Li6TaBiO8 (Fmm2)

Li6TaBiO8 was derived from Li3NbO4 (I-43m) by replacing Nb by Bi, then replacing 50% of the Bi by Ta in an ordered pattern.

Structure relaxed by HSE06 in our DFT code. Relaxed separately: r2SCAN (our DFT code) and the machine-learned potential MACE-MPA-0.

Computing times, on virtual CPUs of a shared AMD EPYC server
Method | k-points | One run
HSE06 (our DFT code) | 4×4×4 | 2 min on 4 CPUs
HSE06 (VASP) | 2×2×2 | not given
r2SCAN (our DFT code) | 4×4×4 | 1.8 min on 1 CPU
SCAN (VASP) | 4×4×4 | not given
TASK (VASP) | 4×4×4 | not given
PBEsol0 (our DFT code) | 2×2×2 | 72 s on 1 CPU
MACE-MPA-0 | n/a | under 1 s on 1 CPU
One run is the wall time to compute the 32-atom cell from scratch, at fixed geometry with those k-points, plus any analysis of its bands, orbitals and charges, which differs between methods. Semilocal runs correct the energies, forces and stresses of HSE06 (VASP) for a coarse k-mesh, and a single run's time leaves them out.

Spin-orbit coupling is left out of the properties listed below, though the crystal holds Bi.

data_Li6TaBiO8
_symmetry_space_group_name_H-M 'Fmm2'
_symmetry_Int_Tables_number 42
_cell_length_a 12.02
_cell_length_b 12.142
_cell_length_c 8.536
_cell_angle_alpha 90
_cell_angle_beta 90
_cell_angle_gamma 90
loop_
_atom_site_label
_atom_site_fract_x
_atom_site_fract_y
_atom_site_fract_z
Li1 0.14 0.2627 0.1192
Li2 0.242 0.1411 0.38
Li3 0 0.1234 0.3946
Li4 0.3831 0 0.0941
O1 0 0.1085 0.1155
O2 0.384 0 0.3913
O3 0.241 0.1177 0.1234
O4 0.1253 0.2531 0.3781
O5 0 0.3775 0.1301
O6 0.1225 0 0.362
Bi1 0 0.3621 0.3649
Ta1 0.1424 0 0.1461

Property | Method and value
Band gap (eV) | HSE06 gives 3.89, r2SCAN gives 2.62
Formation energy (eV/atom) | HSE06 gives −2.039, r2SCAN gives −2.177, MACE-MPA-0 gives −2.149
Volume per atom (Å³) | HSE06 gives 9.73, r2SCAN gives 9.75, MACE-MPA-0 gives 10.26
Bulk modulus (GPa) | MACE-MPA-0 gives 89
Harmonic-mean electron mass (m_e) | HSE06 gives 1.051, r2SCAN gives 1.081

In HSE06 the gap is nearly direct; the conduction edge is mainly O p and Bi s.

At 0 K, MACE-MPA-0 finds no imaginary vibration at the zone centre.